Relaxed structures: Cs2PtSSe

The amount of Rb in Cs2PtSSe was varied, by putting it in place of one Cs atom in cells of 40, 20 and 10 atoms. In each cell the atoms and the lattice relaxed.

Cs2PtSSe (Imm2), relaxed in SCAN (VASP):
{"group": "Imm2", "cell": {"a": 3.74, "b": 10.623, "c": 7.689}, "sites": [["Cs", "4d", 0, 0.1927, 0.001], ["Pt", "2a", 0, 0, 0.4807], ["S", "2b", 0, 0.5, 0.789], ["Se", "2b", 0, 0.5, 0.1901]]}

Rb substituting for Cs in Cs2PtSSe (Imm2), 6.25% Rb, relaxed in HSE06 (our DFT code):
40
Lattice="7.5169 0.0013 -7.7305 7.5169 -0.0013 7.7305 7.5169 -10.6009 0.0018" pbc="T T T"
S 11.275 -5.231 -6.091
Se 13.156 -10.598 -5.336
Se 9.405 -0.014 -5.336
Cs 9.398 -7.334 -3.876
Cs 13.153 -7.334 -3.876
Cs 9.395 -3.267 -3.866
Cs 13.156 -3.267 -3.866
Pt 3.758 -0.005 -3.717
Pt 7.517 -0.012 -3.713
Pt 11.275 -0.001 -3.707
S 5.63 -0.023 -2.227
S 9.394 0.001 -2.225
Se 7.515 -5.308 -1.466
Se 11.275 -5.311 -1.465
Se 15.036 -5.308 -1.466
Cs 7.522 -8.574 -0.011
Cs 11.275 -8.588 -0.016
Cs 15.029 -8.574 -0.011
Cs 18.792 -8.534 -0.022
Rb 3.758 -2.047 -0.022
Cs 7.497 -2.04 -0.012
Cs 11.275 -2.035 -0.014
Cs 15.053 -2.04 -0.012
Pt 5.636 -5.267 0.157
Pt 9.395 -5.311 0.156
Pt 13.155 -5.311 0.156
Pt 16.915 -5.267 0.157
S 7.516 -5.311 1.641
S 11.275 -5.312 1.638
S 15.035 -5.311 1.641
Se 16.912 -10.599 2.394
Se 5.629 -0.015 2.394
Cs 9.394 -3.267 3.841
Cs 13.157 -3.267 3.841
Cs 9.398 -7.336 3.852
Cs 13.153 -7.336 3.852
Pt 7.517 -0.013 4.017
S 5.64 0 5.505
S 9.404 -0.025 5.504
Se 11.275 -5.219 6.269

Rb substituting for Cs in Cs2PtSSe (Imm2), 6.25% Rb, relaxed in PBEsol (our DFT code):
40
Lattice="7.4934 0.001 -7.5157 7.4934 -0.001 7.5157 7.4934 -10.4169 0.0014" pbc="T T T"
S 11.24 -5.139 -5.895
Se 13.115 -10.415 -5.222
Se 9.378 -0.013 -5.22
Cs 9.369 -7.214 -3.771
Cs 13.111 -7.214 -3.771
Cs 9.364 -3.204 -3.757
Cs 13.116 -3.204 -3.757
Pt 3.747 -0.004 -3.61
Pt 7.493 -0.014 -3.604
Pt 11.24 0 -3.594
S 5.612 -0.02 -2.139
S 9.363 0.001 -2.135
Se 7.491 -5.218 -1.458
Se 11.24 -5.216 -1.457
Se 14.989 -5.218 -1.458
Cs 7.5 -8.419 -0.011
Cs 11.24 -8.427 -0.017
Cs 14.98 -8.419 -0.011
Cs 18.734 -8.379 -0.022
Rb 3.747 -2.016 -0.022
Cs 7.482 -2.012 -0.012
Cs 11.24 -2.006 -0.014
Cs 14.998 -2.012 -0.012
Pt 5.618 -5.178 0.159
Pt 9.366 -5.219 0.158
Pt 13.115 -5.219 0.158
Pt 16.862 -5.178 0.159
S 7.492 -5.221 1.622
S 11.24 -5.218 1.62
S 14.988 -5.221 1.622
Se 16.859 -10.416 2.293
Se 5.609 -0.014 2.296
Cs 9.37 -7.216 3.746
Cs 13.111 -7.216 3.746
Cs 9.364 -3.204 3.732
Cs 13.117 -3.204 3.732
Pt 7.493 -0.015 3.911
S 5.623 0 5.38
S 9.375 -0.021 5.377
Se 11.24 -5.128 6.062

Rb substituting for Cs in Cs2PtSSe (Imm2), 6.25% Rb, relaxed in r2SCAN (our DFT code):
40
Lattice="7.5279 0.0014 -7.7032 7.5279 -0.0014 7.7032 7.5279 -10.5845 0.0019" pbc="T T T"
S 11.292 -5.214 -6.059
Se 13.175 -10.581 -5.336
Se 9.421 -0.016 -5.336
Cs 9.412 -7.332 -3.861
Cs 13.172 -7.332 -3.861
Cs 9.407 -3.253 -3.845
Cs 13.177 -3.253 -3.845
Pt 3.764 -0.006 -3.706
Pt 7.528 -0.014 -3.701
Pt 11.292 -0.002 -3.693
S 5.637 -0.026 -2.207
S 9.407 0.001 -2.206
Se 7.525 -5.302 -1.479
Se 11.292 -5.303 -1.478
Se 15.059 -5.302 -1.479
Cs 7.534 -8.553 -0.007
Cs 11.292 -8.564 -0.013
Cs 15.049 -8.553 -0.007
Cs 18.82 -8.506 -0.019
Rb 3.764 -2.046 -0.016
Cs 7.508 -2.047 -0.008
Cs 11.292 -2.041 -0.01
Cs 15.075 -2.047 -0.008
Pt 5.644 -5.257 0.157
Pt 9.409 -5.304 0.155
Pt 13.175 -5.304 0.155
Pt 16.94 -5.257 0.157
S 7.526 -5.305 1.646
S 11.292 -5.305 1.644
S 15.057 -5.305 1.646
Se 16.937 -10.582 2.367
Se 5.635 -0.018 2.367
Cs 9.413 -7.335 3.844
Cs 13.171 -7.335 3.844
Cs 9.407 -3.254 3.827
Cs 13.177 -3.254 3.827
Pt 7.528 -0.015 4.002
S 5.649 0 5.498
S 9.419 -0.027 5.496
Se 11.292 -5.201 6.229

Rb substituting for Cs in Cs2PtSSe (Imm2), 12.5% Rb, relaxed in HSE06 (our DFT code):
20
Lattice="3.7548 0.0029 -7.7191 -5.6329 5.2861 -3.8619 5.6326 5.2829 3.8577" pbc="T T T"
Se 0.004 5.362 -9.181
Cs 3.736 8.541 -7.727
Pt -1.88 5.31 -7.573
Pt 1.879 5.31 -7.561
S -3.754 5.273 -6.081
S -0.005 5.343 -6.089
S 3.774 5.26 -6.081
Cs -1.878 3.251 -3.874
Cs 1.896 3.253 -3.878
Rb 5.633 3.251 -3.882
Cs -1.877 7.313 -3.876
Cs 1.88 7.304 -3.867
Cs 5.632 7.328 -3.886
Se -0.003 5.277 -1.473
Se 3.772 5.268 -1.48
Se 7.491 5.267 -1.473
Cs -0.003 2.018 -0.019
Pt 1.881 5.266 0.14
Pt 5.63 5.267 0.163
S 3.739 5.257 1.643

Rb substituting for Cs in Cs2PtSSe (Imm2), 12.5% Rb, relaxed in PBEsol (our DFT code):
20
Lattice="3.7436 0.0023 -7.5082 -5.6158 5.1939 -3.7559 5.6155 5.1912 3.7526" pbc="T T T"
Se 0.005 5.269 -8.961
Cs 3.734 8.386 -7.514
Pt -1.876 5.215 -7.361
Pt 1.875 5.215 -7.347
S -3.742 5.18 -5.887
S 3.764 5.169 -5.889
S -0.005 5.252 -5.897
Cs -1.873 3.187 -3.768
Cs 1.881 3.191 -3.774
Rb 5.616 3.187 -3.775
Cs -1.872 7.192 -3.77
Cs 1.877 7.18 -3.759
Cs 5.615 7.212 -3.78
Se -0.004 5.184 -1.465
Se 3.765 5.177 -1.472
Se 7.465 5.174 -1.464
Cs -0.006 1.987 -0.021
Pt 1.876 5.175 0.139
Pt 5.612 5.176 0.169
S 3.726 5.169 1.626

Rb substituting for Cs in Cs2PtSSe (Imm2), 12.5% Rb, relaxed in r2SCAN (our DFT code):
20
Lattice="3.7604 0.0027 -7.6929 -5.6407 5.2764 -3.8484 5.6404 5.2732 3.8445" pbc="T T T"
Se 0.005 5.361 -9.166
Cs 3.743 8.515 -7.694
Pt -1.883 5.302 -7.548
Pt 1.883 5.302 -7.534
S -0.005 5.34 -6.058
S 3.782 5.247 -6.048
S -3.759 5.261 -6.049
Cs -1.881 3.234 -3.856
Cs 1.897 3.237 -3.865
Rb 5.641 3.24 -3.862
Cs -1.88 7.307 -3.86
Cs 5.64 7.331 -3.87
Cs 1.885 7.296 -3.847
Se -0.003 5.266 -1.486
Se 3.781 5.256 -1.494
Se 7.498 5.254 -1.487
Cs -0.005 2.02 -0.02
Pt 1.884 5.254 0.137
Pt 5.637 5.255 0.164
S 3.742 5.245 1.65

Rb substituting for Cs in Cs2PtSSe (Imm2), 25% Rb, relaxed in HSE06 (our DFT code):
10
Lattice="1.8754 5.25 3.8468 1.8747 5.2561 -3.8548 -7.4982 -0.0007 -0.0008" pbc="T T T"
Se 0.008 5.225 -1.479
Se -3.75 5.313 -1.473
Cs -3.744 2.034 -0.023
Cs -0.003 1.99 -0.012
Rb -3.754 8.473 -0.026
Cs -0.01 8.483 -0.017
Pt -1.872 5.247 0.15
Pt 1.878 5.269 0.15
S 0.009 5.209 1.639
S -3.751 5.284 1.635

Rb substituting for Cs in Cs2PtSSe (Imm2), 25% Rb, relaxed in PBEsol (our DFT code):
10
Lattice="1.8691 5.1606 3.745 1.8686 5.1656 -3.7516 -7.4772 0.0006 -0.0005" pbc="T T T"
Se 0.007 5.132 -1.47
Se -3.741 5.224 -1.464
Cs -3.731 2.006 -0.022
Cs -0.006 1.963 -0.011
Rb -3.742 8.324 -0.023
Cs -0.013 8.331 -0.016
Pt -1.868 5.152 0.152
Pt 1.871 5.181 0.153
S 0.007 5.119 1.622
S -3.742 5.201 1.617

Rb substituting for Cs in Cs2PtSSe (Imm2), 25% Rb, relaxed in r2SCAN (our DFT code):
10
Lattice="1.8772 5.2378 3.8348 1.8765 5.2436 -3.8426 -7.5077 0.0002 -0.0007" pbc="T T T"
Se 0.008 5.207 -1.492
Se -3.756 5.308 -1.485
Cs -3.747 2.039 -0.021
Cs -0.005 1.992 -0.009
Rb -3.759 8.45 -0.019
Cs -0.014 8.452 -0.013
Pt -1.875 5.233 0.149
Pt 1.88 5.259 0.149
S 0.009 5.191 1.646
S -3.758 5.278 1.641

Rb substituting for Cs in Cs2PtSSe (Imm2), 25% Rb, relaxed in SCAN (VASP):
10
Lattice="1.8692 5.2452 3.8165 1.8686 5.2491 -3.8216 -7.455 -0.0074 -0.0006" pbc="T T T"
Se 0.013 5.209 -1.469
Se -3.723 5.31 -1.462
Cs -3.728 2.035 -0.028
Cs -0.011 1.988 -0.004
Rb -3.717 8.452 -0.014
Cs 0.003 8.463 -0.016
Pt 1.872 5.267 0.147
Pt -1.857 5.237 0.15
S 0.018 5.19 1.628
S -3.729 5.288 1.623
